Trigonal LaB2C from first principles

This crystal was built from PuB2C (R-3m) by replacing Pu by La.

Our DFT code relaxed the cell in PBEsol, with our DFT code's soft PAW datasets, plane waves to 420 eV, Gaussian smearing of 0.1 eV. That geometry also served for the hybrid HSE06 (our DFT code). A copy was also relaxed with the machine-learned potential PET-OMat-S and r2SCAN (VASP).

Computing times, on virtual CPUs of a shared Intel Xeon server
Method | k-points | One run
PBEsol (our DFT code) | 7×7×7 | 90 s on 1 CPU
r2SCAN (VASP) | 7×7×7 | not given
HSE06 (our DFT code) | 7×7×7 | 4.8 min on 16 CPUs
PET-OMat-S | n/a | under 1 s on 1 CPU
One run is the wall time to compute the 12-atom cell from scratch, at fixed geometry with those k-points, plus any analysis of its bands, orbitals and charges, which differs between methods.

The formation energy's elemental references include diamond-cubic C. HSE06 tends to make a metal's bands too wide and its moments too large, so a GGA is often nearer to measurement. The density of states is a broadened average over interpolated bands, and can be 20% or more from the value at the Fermi level itself.

Property | Method and value
Formation energy (eV/atom) | PBEsol gives −0.455, PET-OMat-S gives −0.483, r2SCAN gives −0.559
Volume per atom (Å³) | PBEsol gives 12.58, PET-OMat-S gives 12.77, r2SCAN gives 12.95
Bulk modulus (GPa) | PET-OMat-S gives 143
Density of states within 0.4 eV of E_F (states/eV per atom) | PBEsol gives 0.30, HSE06 gives 0.23, r2SCAN gives 0.28

It has no band gap in PBEsol, and the states at the Fermi level are mainly B p, La d and C p. It has none in HSE06 either.

At 0 K, PBEsol finds no imaginary vibration at the zone centre.

The crystal is trigonal (R-3m). Its primitive cell in POSCAR format:
LaB2C
1.0
0 -3.926 3.8467
-3.3313 -3.926 -1.9234
3.3313 -3.926 -1.9234
B C La
6 3 3
Direct
0.2238 0.7762 0.5
0.5 0.2238 0.7762
0.7762 0.5 0.2238
0.5 0.7762 0.2238
0.2238 0.5 0.7762
0.7762 0.2238 0.5
0 0 0.5
0.5 0 0
0 0.5 0
0 0 0
0.6898 0.6898 0.6898
0.3102 0.3102 0.3102